Relaxed structures: CaSe

In CaSe, one Se atom in 16 was replaced by As or Te. All runs used one cell of 32 atoms, in which the atoms and the lattice relaxed.

As substituting for Se in CaSe (Fm-3m), 1 in 16, spin-polarized, relaxed in r2SCAN (VASP):
{"group": "Im-3m", "cell": {"a": 11.899}, "sites": [["As", "2a", 0, 0, 0], ["Ca", "8c", 0.25, 0.25, 0.25], ["Ca", "12d", 0, 0.25, 0.5], ["Ca", "12e", 0, 0, 0.2508], ["Se", "6b", 0, 0, 0.5], ["Se", "24h", 0, 0.2504, 0.2504]]}

As substituting for Se in CaSe (Fm-3m), 1 in 16, spin-polarized, relaxed in PBEsol (VASP):
{"group": "Im-3m", "cell": {"a": 11.759}, "sites": [["As", "2a", 0, 0, 0], ["Ca", "8c", 0.25, 0.25, 0.25], ["Ca", "12d", 0, 0.25, 0.5], ["Ca", "12e", 0, 0, 0.2501], ["Se", "6b", 0, 0, 0.5], ["Se", "24h", 0, 0.2504, 0.2504]]}

Te substituting for Se in CaSe (Fm-3m), 1 in 16, relaxed in r2SCAN (VASP):
{"group": "Im-3m", "cell": {"a": 11.947}, "sites": [["Ca", "8c", 0.25, 0.25, 0.25], ["Ca", "12d", 0, 0.25, 0.5], ["Ca", "12e", 0, 0, 0.2572], ["Se", "6b", 0, 0, 0.5], ["Se", "24h", 0, 0.2509, 0.2509], ["Te", "2a", 0, 0, 0]]}

Te substituting for Se in CaSe (Fm-3m), 1 in 16, relaxed in PBEsol (VASP):
{"group": "Im-3m", "cell": {"a": 11.808}, "sites": [["Ca", "8c", 0.25, 0.25, 0.25], ["Ca", "12d", 0, 0.25, 0.5], ["Ca", "12e", 0, 0, 0.2572], ["Se", "6b", 0, 0, 0.5], ["Se", "24h", 0, 0.2508, 0.2508], ["Te", "2a", 0, 0, 0]]}
